Crystal record: Ta2NbMoAs4 (Imm2)

This crystal was modelled from Ta2NbMoP4 (Imm2; itself made from MoP by substitution) by replacing P by As.

Method
The geometry is from r2SCAN (VASP, 520 eV cutoff) under symmetry constraints. Values from PBEsol (VASP) and the machine-learned potential MACE-MPA-0 follow a separate relaxation.

Computing times, on virtual CPUs of a shared Intel Xeon server
Method | k-points | One run
r2SCAN (VASP) | 11×11×11 | not given
r2SCAN (GPAW) | 11×11×11 | 13 min on 8 CPUs
PBEsol (VASP) | 11×11×11 | not given
MS2 (VASP) | 11×11×11 | not given
MACE-MPA-0 | n/a | under 1 s on 1 CPU
One run is the wall time to compute the 8-atom cell from scratch, at fixed geometry with those k-points, plus any analysis of its bands, orbitals and charges, which differs between methods.

The density of states is a broadened average over interpolated bands, and can be 20% or more from the value at the Fermi level itself.

Structure
The crystal is orthorhombic (Imm2). Its primitive cell in fractional coordinates:
a, b, c = 3.404, 5.888, 7.638 Å; α, β, γ = 67.33°, 102.87°, 90°
As 0.6239 0.045 0.2478
As 0.1231 0.5411 0.2462
As 0.8769 0.7873 0.7538
As 0.3761 0.2928 0.7522
Nb 0 0.9994 0
Mo 0.5 0.5008 0
Ta 0.2492 0.751 0.4985
Ta 0.7508 0.2495 0.5015

Properties
Property | r2SCAN | PBEsol | MACE-MPA-0
Formation energy (eV/atom) | −0.572 | −0.549 | −0.423
Volume per atom (Å³) | 17.14 | 16.77 | 17.01
Bulk modulus (GPa) | n/a | n/a | 155
Density of states at E_F (states/eV per atom) | 0.36 | 0.38 | n/a

It has no band gap in r2SCAN, and the states at the Fermi level are mainly Ta d and Mo d.

Stability
At 0 K, MACE-MPA-0 finds no imaginary vibration in a supercell of 64 atoms.